Relaxed structures: Ta3Mo3Al2C4

In Ta3Mo3Al2C4, every Ta atom was replaced by V or W. Each began in the structure of Ta3Mo3Al2C4, and the atoms and the lattice relaxed within its symmetry.

Ta3Mo3Al2C4 (P-3m1), relaxed in SOGGA (VASP):
{"group": "P-3m1", "cell": {"a": 3.054, "c": 18.683}, "sites": [["Al", "2c", 0, 0, 0.2428], ["C", "2d", "1/3", "2/3", 0.5702], ["C", "2d", "1/3", "2/3", 0.9314], ["Mo", "1a", 0, 0, 0], ["Mo", "2d", "1/3", "2/3", 0.1276], ["Ta", "1b", 0, 0, 0.5], ["Ta", "2d", "1/3", "2/3", 0.3627]]}

Ta3Mo3Al2C4 (P-3m1), relaxed in HSE06 (our DFT code):
{"group": "P-3m1", "cell": {"a": 3.061, "c": 18.713}, "sites": [["Al", "2c", 0, 0, 0.242], ["C", "2d", "1/3", "2/3", 0.5701], ["C", "2d", "1/3", "2/3", 0.9312], ["Mo", "1a", 0, 0, 0], ["Mo", "2d", "1/3", "2/3", 0.1274], ["Ta", "1b", 0, 0, 0.5], ["Ta", "2d", "1/3", "2/3", 0.3623]]}

Ta3Mo3Al2C4 (P-3m1), relaxed in HISS (our DFT code):
{"group": "P-3m1", "cell": {"a": 3.051, "c": 18.662}, "sites": [["Al", "2c", 0, 0, 0.2419], ["C", "2d", "1/3", "2/3", 0.5699], ["C", "2d", "1/3", "2/3", 0.9314], ["Mo", "1a", 0, 0, 0], ["Mo", "2d", "1/3", "2/3", 0.127], ["Ta", "1b", 0, 0, 0.5], ["Ta", "2d", "1/3", "2/3", 0.3624]]}

V3Mo3Al2C4 (P-3m1), relaxed in PBEsol (our DFT code):
{"group": "P-3m1", "cell": {"a": 2.961, "c": 18.153}, "sites": [["Al", "2c", 0, 0, 0.2593], ["C", "2d", "1/3", "2/3", 0.5668], ["C", "2d", "1/3", "2/3", 0.9272], ["Mo", "1a", 0, 0, 0], ["Mo", "2d", "1/3", "2/3", 0.1371], ["V", "1b", 0, 0, 0.5], ["V", "2d", "1/3", "2/3", 0.3766]]}

V3Mo3Al2C4 (P-3m1), relaxed in SOGGA (VASP):
{"group": "P-3m1", "cell": {"a": 2.953, "c": 18.151}, "sites": [["Al", "2c", 0, 0, 0.2593], ["C", "2d", "1/3", "2/3", 0.5666], ["C", "2d", "1/3", "2/3", 0.9273], ["Mo", "1a", 0, 0, 0], ["Mo", "2d", "1/3", "2/3", 0.1369], ["V", "1b", 0, 0, 0.5], ["V", "2d", "1/3", "2/3", 0.3766]]}

V3Mo3Al2C4 (P-3m1), relaxed in r2SCAN+SOC (our DFT code):
{"group": "P-3m1", "cell": {"a": 2.974, "c": 18.273}, "sites": [["Al", "2c", 0, 0, 0.2592], ["C", "2d", "1/3", "2/3", 0.5671], ["C", "2d", "1/3", "2/3", 0.927], ["Mo", "1a", 0, 0, 0], ["Mo", "2d", "1/3", "2/3", 0.1375], ["V", "1b", 0, 0, 0.5], ["V", "2d", "1/3", "2/3", 0.3764]]}

V3Mo3Al2C4 (P-3m1), relaxed in HSE06 (our DFT code):
{"group": "P-3m1", "cell": {"a": 2.956, "c": 18.138}, "sites": [["Al", "2c", 0, 0, 0.2596], ["C", "2d", "1/3", "2/3", 0.567], ["C", "2d", "1/3", "2/3", 0.9271], ["Mo", "1a", 0, 0, 0], ["Mo", "2d", "1/3", "2/3", 0.137], ["V", "1b", 0, 0, 0.5], ["V", "2d", "1/3", "2/3", 0.3766]]}

V3Mo3Al2C4 (P-3m1), relaxed in HISS (our DFT code):
{"group": "P-3m1", "cell": {"a": 2.942, "c": 18.075}, "sites": [["Al", "2c", 0, 0, 0.26], ["C", "2d", "1/3", "2/3", 0.5671], ["C", "2d", "1/3", "2/3", 0.9271], ["Mo", "1a", 0, 0, 0], ["Mo", "2d", "1/3", "2/3", 0.1369], ["V", "1b", 0, 0, 0.5], ["V", "2d", "1/3", "2/3", 0.3766]]}

W3Mo3Al2C4 (P-3m1), relaxed in PBEsol (our DFT code):
{"group": "P-3m1", "cell": {"a": 3.038, "c": 18.428}, "sites": [["Al", "2c", 0, 0, 0.249], ["C", "2d", "1/3", "2/3", 0.5697], ["C", "2d", "1/3", "2/3", 0.9298], ["Mo", "1a", 0, 0, 0], ["Mo", "2d", "1/3", "2/3", 0.1304], ["W", "1b", 0, 0, 0.5], ["W", "2d", "1/3", "2/3", 0.3683]]}

W3Mo3Al2C4 (P-3m1), relaxed in SOGGA (VASP):
{"group": "P-3m1", "cell": {"a": 3.03, "c": 18.432}, "sites": [["Al", "2c", 0, 0, 0.2489], ["C", "2d", "1/3", "2/3", 0.5696], ["C", "2d", "1/3", "2/3", 0.93], ["Mo", "1a", 0, 0, 0], ["Mo", "2d", "1/3", "2/3", 0.1302], ["W", "1b", 0, 0, 0.5], ["W", "2d", "1/3", "2/3", 0.3682]]}

W3Mo3Al2C4 (P-3m1), relaxed in r2SCAN+SOC (our DFT code):
{"group": "P-3m1", "cell": {"a": 3.047, "c": 18.552}, "sites": [["Al", "2c", 0, 0, 0.2494], ["C", "2d", "1/3", "2/3", 0.5696], ["C", "2d", "1/3", "2/3", 0.9296], ["Mo", "1a", 0, 0, 0], ["Mo", "2d", "1/3", "2/3", 0.1308], ["W", "1b", 0, 0, 0.5], ["W", "2d", "1/3", "2/3", 0.3682]]}

W3Mo3Al2C4 (P-3m1), relaxed in HSE06 (our DFT code):
{"group": "P-3m1", "cell": {"a": 3.033, "c": 18.485}, "sites": [["Al", "2c", 0, 0, 0.2486], ["C", "2d", "1/3", "2/3", 0.5693], ["C", "2d", "1/3", "2/3", 0.93], ["Mo", "1a", 0, 0, 0], ["Mo", "2d", "1/3", "2/3", 0.1296], ["W", "1b", 0, 0, 0.5], ["W", "2d", "1/3", "2/3", 0.3684]]}

W3Mo3Al2C4 (P-3m1), relaxed in HISS (our DFT code):
{"group": "P-3m1", "cell": {"a": 3.017, "c": 18.521}, "sites": [["Al", "2c", 0, 0, 0.2488], ["C", "2d", "1/3", "2/3", 0.5687], ["C", "2d", "1/3", "2/3", 0.9304], ["Mo", "1a", 0, 0, 0], ["Mo", "2d", "1/3", "2/3", 0.1287], ["W", "1b", 0, 0, 0.5], ["W", "2d", "1/3", "2/3", 0.3691]]}

V3Mo3Al2C4 (P-3m1), held on the lattice of Ta3Mo3Al2C4, relaxed in r2SCAN (our DFT code):
{"group": "P-3m1", "cell": {"a": 3.074, "c": 18.783}, "sites": [["Al", "2c", 0, 0, 0.2569], ["C", "2d", "1/3", "2/3", 0.5667], ["C", "2d", "1/3", "2/3", 0.9288], ["Mo", "1a", 0, 0, 0], ["Mo", "2d", "1/3", "2/3", 0.1318], ["V", "1b", 0, 0, 0.5], ["V", "2d", "1/3", "2/3", 0.3796]]}

V3Mo3Al2C4 (P-3m1), held on the lattice of Ta3Mo3Al2C4, relaxed in PBEsol (our DFT code):
{"group": "P-3m1", "cell": {"a": 3.061, "c": 18.684}, "sites": [["Al", "2c", 0, 0, 0.2571], ["C", "2d", "1/3", "2/3", 0.5662], ["C", "2d", "1/3", "2/3", 0.9291], ["Mo", "1a", 0, 0, 0], ["Mo", "2d", "1/3", "2/3", 0.1314], ["V", "1b", 0, 0, 0.5], ["V", "2d", "1/3", "2/3", 0.38]]}

V3Mo3Al2C4 (P-3m1), held on the lattice of Ta3Mo3Al2C4, relaxed in SOGGA (VASP):
{"group": "P-3m1", "cell": {"a": 3.054, "c": 18.684}, "sites": [["Al", "2c", 0, 0, 0.2572], ["C", "2d", "1/3", "2/3", 0.566], ["C", "2d", "1/3", "2/3", 0.9293], ["Mo", "1a", 0, 0, 0], ["Mo", "2d", "1/3", "2/3", 0.1312], ["V", "1b", 0, 0, 0.5], ["V", "2d", "1/3", "2/3", 0.38]]}

V3Mo3Al2C4 (P-3m1), held on the lattice of Ta3Mo3Al2C4, relaxed in r2SCAN+SOC (our DFT code):
{"group": "P-3m1", "cell": {"a": 3.073, "c": 18.781}, "sites": [["Al", "2c", 0, 0, 0.257], ["C", "2d", "1/3", "2/3", 0.5667], ["C", "2d", "1/3", "2/3", 0.9288], ["Mo", "1a", 0, 0, 0], ["Mo", "2d", "1/3", "2/3", 0.1318], ["V", "1b", 0, 0, 0.5], ["V", "2d", "1/3", "2/3", 0.3796]]}

V3Mo3Al2C4 (P-3m1), held on the lattice of Ta3Mo3Al2C4, relaxed in HSE06 (our DFT code):
{"group": "P-3m1", "cell": {"a": 3.062, "c": 18.709}, "sites": [["Al", "2c", 0, 0, 0.2573], ["C", "2d", "1/3", "2/3", 0.5667], ["C", "2d", "1/3", "2/3", 0.9291], ["Mo", "1a", 0, 0, 0], ["Mo", "2d", "1/3", "2/3", 0.1308], ["V", "1b", 0, 0, 0.5], ["V", "2d", "1/3", "2/3", 0.3805]]}

V3Mo3Al2C4 (P-3m1), held on the lattice of Ta3Mo3Al2C4, relaxed in HISS (our DFT code):
{"group": "P-3m1", "cell": {"a": 3.051, "c": 18.663}, "sites": [["Al", "2c", 0, 0, 0.2576], ["C", "2d", "1/3", "2/3", 0.5668], ["C", "2d", "1/3", "2/3", 0.9292], ["Mo", "1a", 0, 0, 0], ["Mo", "2d", "1/3", "2/3", 0.1305], ["V", "1b", 0, 0, 0.5], ["V", "2d", "1/3", "2/3", 0.3807]]}
